LuYGa2O6 (P4/mmm)

This crystal was derived from LaYAl2O6 (P4/mmm; itself made from LaAlO3 by substitution) by replacing La by Lu, then replacing Al by Ga.

PBE: plane-wave DFT (Quantum ESPRESSO), gave the structure
HSE06@PBE: hybrid DFT (GPAW), at the PBE geometry
SevenNet-0: machine-learned potential, relaxed for itself
r2SCAN: meta-GGA DFT (VASP), at the PBE geometry

Computing times, on virtual CPUs of a shared server
Method | k-points | One run
PBE (Quantum ESPRESSO) | 6×6×9 | 2.1 min on 6 CPUs
r2SCAN (VASP) | 6×6×9 | not given
HSE06@PBE (GPAW) | 4×4×5 | not given
SevenNet-0 | n/a | under 1 s on 1 CPU
One run is the wall time to compute the 10-atom cell from scratch, at fixed geometry with those k-points, plus any analysis of its bands, orbitals and charges, which differs between methods.

A machine-learned potential finds that this structure, once disturbed, distorts and gains at least 354 meV per atom. PBE (Quantum ESPRESSO): With a pseudopotential that has Lu's f shell in the core, Lu's bonds to O and F come out up to 2% shorter than in all-electron runs with the same functional, and volumes up to 6% smaller.

The crystal is tetragonal (P4/mmm). Its primitive cell in extended XYZ format, in Å:
10
Lattice="5.3955 0 0 0 5.3955 0 0 0 3.8141" pbc="T T T"
O 4.037 1.359 0
O 4.037 4.037 0
O 0 2.698 1.907
O 1.359 4.037 0
O 1.359 1.359 0
O 2.698 0 1.907
Ga 0 2.698 0
Ga 2.698 0 0
Y 0 0 1.907
Lu 2.698 2.698 1.907

Ga has 6 O at 1.91 Å.

Property | PBE | HSE06@PBE | SevenNet-0 | r2SCAN
Band gap (eV) | 2.90 | 4.67 | n/a | 3.37
Formation energy (eV/atom) | −2.350 | n/a | −2.417 | n/a
Volume per atom (Å³) | 11.10 | n/a | 11.16 | n/a

In PBE the gap is indirect; the valence edge is mainly O p; the conduction edge is mainly Y d and Lu d.

At 0 K, SevenNet-0 finds it unstable, with imaginary vibration at the zone centre (down to 322i cm⁻¹).